Trigonal Hf3S5Se from first principles

This crystal was derived from Sn3S5Se (P3m1; itself made from SnS2 by substitution) by replacing Sn by Hf.

VASP relaxed the cell in PBE+D3(BJ), with PBE PAW potentials (S, Se, Hf_pv), a 500 eV cutoff, Gaussian smearing of 0.02 eV. That geometry also served for the hybrid HSE06@PBE (GPAW). A copy was also relaxed with the machine-learned potential PET-OMat-S+D3(BJ).

Computing times, on virtual CPUs of a shared server
Method | k-points | One run
PBE+D3(BJ) (VASP) | 8×8×2 | not given
rSCAN (GPAW) | 8×8×2 | 3.7 min on 4 CPUs
HSE06@PBE (GPAW) | 5×5×1 | 1.8 min on 2 CPUs
PET-OMat-S+D3(BJ) | n/a | under 1 s on 1 CPU
One run is the wall time to compute the 9-atom cell from scratch, at fixed geometry with those k-points, plus any analysis of its bands, orbitals and charges, which differs between methods.

The HSE06@PBE k-mesh misses a band edge, which was reached by a step of 0.09 eV along the PBE+D3(BJ) bands. The formation energy's elemental references include the S8 molecule.

Trigonal, P3m1 (No. 156), with a = 3.618 Å, c = 17.439 Å
S 1c (2/3, 1/3, 0.0837), 1a (0, 0, 0.2474), 1c (2/3, 1/3, 0.4132), 1c (2/3, 1/3, 0.7546), 1a (0, 0, 0.9180)
Se 1a (0, 0, 0.5787)
Hf 1b (1/3, 2/3, 0.0009), 1b (1/3, 2/3, 0.3303), 1b (1/3, 2/3, 0.6732)

At 0 K, PET-OMat-S+D3(BJ) finds no imaginary vibration in a supercell of 36 atoms.

Property | Method and value
Band gap (eV) | PBE+D3(BJ) gives 0.44, HSE06@PBE gives 1.27
Formation energy (eV/atom) | PBE+D3(BJ) gives −1.635, PET-OMat-S+D3(BJ) gives −1.645
Volume per atom (Å³) | PBE+D3(BJ) gives 21.97, PET-OMat-S+D3(BJ) gives 21.97
Bulk modulus (GPa) | PET-OMat-S+D3(BJ) gives 42

In PBE+D3(BJ) the gap is indirect; the valence edge is mainly Se p and S p; the conduction edge is mainly Hf d.

The measured band gap is 1.729 eV at 300 K (Lin et al., 2022; on samples of about this composition whose sites are disordered), while HSE06@PBE gives 1.27 eV.